Relaxed structures: MoIr3O8

One point defect at a time was put into MoIr3O8: O vacancy (next to 2 Ir and 1 Mo); O vacancy (next to 3 Ir). The perfect cell has 24 atoms. Its lattice was held, and the atoms relaxed.

MoIr3O8 (R-3), relaxed in r2SCAN (VASP):
{"group": "R-3", "cell": {"a": 6.953, "c": 8.522}, "sites": [["Ir", "9e", 0, 0.5, 0], ["Mo", "3a", 0, 0, 0], ["O", "6c", 0, 0, 0.3441], ["O", "18f", 0.0351, 0.2624, 0.1147]]}

MoIr3O8 (R-3), relaxed in PBEsol (VASP):
{"group": "R-3", "cell": {"a": 6.929, "c": 8.446}, "sites": [["Ir", "9e", 0, 0.5, 0], ["Mo", "3a", 0, 0, 0], ["O", "6c", 0, 0, 0.3424], ["O", "18f", 0.0345, 0.7707, 0.1149]]}

MoIr3O8 (R-3), relaxed in LDA (SIESTA):
{"group": "R-3", "cell": {"a": 6.871, "c": 8.365}, "sites": [["Ir", "9e", 0, 0.5, 0], ["Mo", "3a", 0, 0, 0], ["O", "6c", 0, 0, 0.3439], ["O", "18f", 0.0331, 0.7685, 0.1158]]}

A neutral O vacancy (next to 2 Ir and 1 Mo) in MoIr3O8 (R-3), 24-atom cell, relaxed in r2SCAN (VASP):
23
Lattice="3.4764 -2.0071 5.6811 -3.4764 -2.0071 5.6811 0 -4.0142 -5.6811" pbc="T T T"
O 0 -3.981 -2.701
O 0.001 -4.052 -0.095
Ir 1.736 -3.018 0.001
O 1.796 -6.24 1.034
O -2.818 -4.473 0.953
O 1.026 -1.375 0.985
O -1.033 -2.655 1.814
O -0.644 -5.596 1.89
O 1.69 -3.814 1.905
Mo -0.088 -3.881 2.731
Ir -3.467 -4.003 2.838
Ir -1.733 -7.012 2.851
Ir 1.729 -6.915 2.98
O -1.678 -4.217 3.82
O 0.659 -2.41 3.821
O -1.016 -6.64 4.694
O 2.792 -3.62 4.678
O -1.753 -1.829 4.753
Ir 1.719 -5.103 5.546
O 0.018 -4.065 5.7
Ir 0.027 -2.042 5.702
Mo 3.457 -2.036 5.677
O 0.015 -3.973 8.455

A neutral O vacancy (next to 2 Ir and 1 Mo) in MoIr3O8 (R-3), 24-atom cell, relaxed in PBEsol (VASP):
23
Lattice="3.4645 -2.0002 5.6309 -3.4645 -2.0002 5.6309 0 -4.0004 -5.6309" pbc="T T T"
O -0.002 -3.973 -2.696
O 0 -4.034 -0.099
Ir 1.724 -3.006 0.001
O -2.798 -4.445 0.949
O 1.776 -6.216 1.023
O 1.022 -1.381 0.977
O -1.019 -2.651 1.814
O -0.647 -5.586 1.87
O 1.693 -3.796 1.874
Mo -0.069 -3.89 2.749
Ir -1.73 -6.988 2.823
Ir 1.726 -6.91 2.933
O -1.7 -4.199 3.786
O 0.675 -2.392 3.795
O -1.015 -6.601 4.648
O 2.774 -3.613 4.64
O -1.735 -1.819 4.705
Ir 1.718 -5.076 5.516
O 0.013 -4.045 5.632
Mo 3.448 -2.023 5.623
Ir 0.026 -2.028 5.652
Ir 0.003 -5.992 8.443
O 0.012 -3.967 8.389

A neutral O vacancy (next to 2 Ir and 1 Mo) in MoIr3O8 (R-3), 24-atom cell, relaxed in LDA (SIESTA):
23
Lattice="3.4353 -1.9834 5.5767 -3.4353 -1.9834 5.5767 0 -3.9667 -5.5767" pbc="T T T"
O -0.003 -3.942 -2.659
O 0 -3.996 -0.111
Ir 1.706 -2.981 0
O -2.76 -4.402 0.949
O 1.748 -6.154 1.014
O 1.008 -1.383 0.975
O -0.655 -5.545 1.846
O 1.687 -3.771 1.843
O -1.002 -2.622 1.805
Ir -1.718 -6.931 2.794
Mo -0.052 -3.882 2.752
Ir 1.711 -6.861 2.891
O -1.704 -4.154 3.757
O 0.687 -2.371 3.77
O -0.999 -6.529 4.593
O 2.737 -3.583 4.588
O -1.714 -1.806 4.649
Ir 1.704 -5.026 5.471
O 0.01 -4.008 5.585
Ir 0.022 -2.006 5.597
Mo 3.42 -2.004 5.569
O 0.01 -3.938 8.286
Ir 0 -5.943 8.36

A neutral O vacancy (next to 3 Ir) in MoIr3O8 (R-3), 24-atom cell, relaxed in r2SCAN (VASP):
{"group": "R3", "cell": {"a": 6.953, "c": 17.043}, "sites": [["Ir", "9b", 0.0272, 0.5136, 0.0011], ["Ir", "9b", 0.1613, 0.8276, 0.8316], ["Mo", "3a", 0, 0, 0.5178], ["Mo", "3a", 0, 0, 0.9999], ["O", "3a", 0, 0, 0.1719], ["O", "3a", 0, 0, 0.6529], ["O", "3a", 0, 0, 0.8249], ["O", "9b", 0.0342, 0.7847, 0.4452], ["O", "9b", 0.0397, 0.7732, 0.9419], ["O", "9b", 0.0936, 0.388, 0.225], ["O", "9b", 0.1046, 0.4055, 0.7231]]}

A neutral O vacancy (next to 3 Ir) in MoIr3O8 (R-3), 24-atom cell, relaxed in PBEsol (VASP):
{"group": "R3", "cell": {"a": 6.929, "c": 16.893}, "sites": [["Ir", "9b", 0.0264, 0.5131, 0.0009], ["Ir", "9b", 0.1613, 0.8277, 0.8317], ["Mo", "3a", 0, 0, 0.0001], ["Mo", "3a", 0, 0, 0.5168], ["O", "3a", 0, 0, 0.1705], ["O", "3a", 0, 0, 0.6531], ["O", "3a", 0, 0, 0.8262], ["O", "9b", 0.0341, 0.7829, 0.4449], ["O", "9b", 0.0393, 0.7713, 0.942], ["O", "9b", 0.092, 0.3869, 0.2253], ["O", "9b", 0.1018, 0.4037, 0.7233]]}

A neutral O vacancy (next to 3 Ir) in MoIr3O8 (R-3), 24-atom cell, relaxed in LDA (SIESTA):
{"group": "R3", "cell": {"a": 6.871, "c": 16.73}, "sites": [["Ir", "9b", 0.0267, 0.5131, 0.0009], ["Ir", "9b", 0.1615, 0.8279, 0.8317], ["Mo", "3a", 0, 0, 0.5161], ["Mo", "3a", 0, 0, 0.9998], ["O", "3a", 0, 0, 0.1717], ["O", "3a", 0, 0, 0.6535], ["O", "3a", 0, 0, 0.8253], ["O", "9b", 0.0326, 0.7807, 0.4446], ["O", "9b", 0.0379, 0.7693, 0.9416], ["O", "9b", 0.09, 0.3862, 0.2257], ["O", "9b", 0.0999, 0.4033, 0.7237]]}
